Relaxed structures: SiSnO4

In SiSnO4, every Sn atom was replaced by Ge or W. Each began in the structure of SiSnO4, and the atoms and the lattice relaxed within its symmetry.

SiGeO4 (Cmmm), held on the lattice of SiSnO4, relaxed in PBEsol (VASP):
{"group": "Cmmm", "cell": {"a": 6.275, "b": 6.437, "c": 2.956}, "sites": [["Ge", "2c", 0, 0.5, 0.5], ["O", "4g", 0.1994, 0.5, 0], ["O", "4j", 0, 0.181, 0.5], ["Si", "2a", 0, 0, 0]]}
